Relaxed structures: MgIn2HfO6

In MgIn2HfO6, every Mg atom was replaced by Zn or Cd. Each began in the structure of MgIn2HfO6, and the atoms and the lattice relaxed within its symmetry.

CdIn2HfO6 (P-6m2), held on the lattice of MgIn2HfO6, relaxed in PBE (VASP):
{"group": "P-6m2", "cell": {"a": 3.544, "c": 12.059}, "sites": [["Cd", "1f", "2/3", "1/3", 0.5], ["Hf", "1c", "1/3", "2/3", 0], ["In", "2g", 0, 0, 0.2642], ["O", "1a", 0, 0, 0], ["O", "1b", 0, 0, 0.5], ["O", "2h", "1/3", "2/3", 0.1642], ["O", "2i", "2/3", "1/3", 0.3116]]}
